LiCrBr4 (I-4)

LiCrBr4 was modelled from LiFeCl4 (I-4) by replacing Cl by Br, then replacing Fe by Ni, then replacing Ni by Cr.

Structure relaxed by PBEsol in our DFT code. Relaxed separately: the machine-learned potential PET-OMat-S and r2SCAN (our DFT code).

Computing times, on virtual CPUs of a shared AMD EPYC server
Method | k-points | One run
PBEsol (our DFT code) | 6×6×3 | 80 s on 1 CPU
r2SCAN (our DFT code) | 6×6×3 | 93 s on 1 CPU
HSE06 (VASP) | 3×3×2 | not given
PET-OMat-S | n/a | under 1 s on 1 CPU
PBEsol+DMFT (w2dynamics) | 8×8×8 | not given
One run is the wall time to compute the 12-atom cell from scratch, at fixed geometry with those k-points, plus any analysis of its bands, orbitals and charges, which differs between methods. DMFT's k-points and times are for primitive cells, which can have fewer atoms, and one run covers its bands and all the iterations of its loop.

The cell's proportions changed by 34% as it relaxed. PBEsol often misses the gap of magnetic compounds like this one. The formation energy's elemental references include the Br2 molecule. The density of states is a broadened average over interpolated bands, and can be 20% or more from the value at the Fermi level itself. Bulk LiCrBr4 was computed with one antiparallel order, which can lower its symmetry. At its relaxed geometry under PBEsol, the parallel order ends within 15 meV per magnetic atom, so the true order is left open. A review of the runs doubts the band gap and density of states from r2SCAN (our DFT code), as the run may have ended in a false, metastable or unconverged electronic or spin state.

Tetragonal, I-4 (No. 82), with a = 6.406 Å, c = 8.455 Å
Li 2a (0, 0, 0)
Br 8g (0.237, 0.263, 0.137)
Cr 2c (0, 1/2, 1/4)

Formation energy (eV/atom): PBEsol gives −0.941, PET-OMat-S gives −1.026, r2SCAN gives −1.178
Volume per atom (Å³): PBEsol gives 28.92, PET-OMat-S gives 34.89, r2SCAN gives 30.94
Density of states within 0.4 eV of E_F (states/eV per atom): PBEsol gives 0.47, r2SCAN gives 0.45

It has no band gap in PBEsol, and the states at the Fermi level are mainly Cr d and Br p. r2SCAN-L in the program VASP has no result, as it failed a test of convergence. The hybrid HSE06 in our DFT code has no result, as its electronic state failed the program's own checks. Dynamical mean-field theory (PBEsol+DMFT in w2dynamics; U = 5.7 eV and J = 0.7 eV on Cr d; a static U of 3 eV on Br p) describes the paramagnet at 600 K. Such results depend on U and J, and some true Mott insulators stay metals. The paramagnet is a bad metal, in which d electrons of Cr scatter too strongly to form quasiparticles, so it has no mass enhancement. It has unscreened d moments of up to 3.1 μB.

At 0 K, PBEsol finds it unstable, with imaginary vibration at the zone centre (down to 73i cm⁻¹).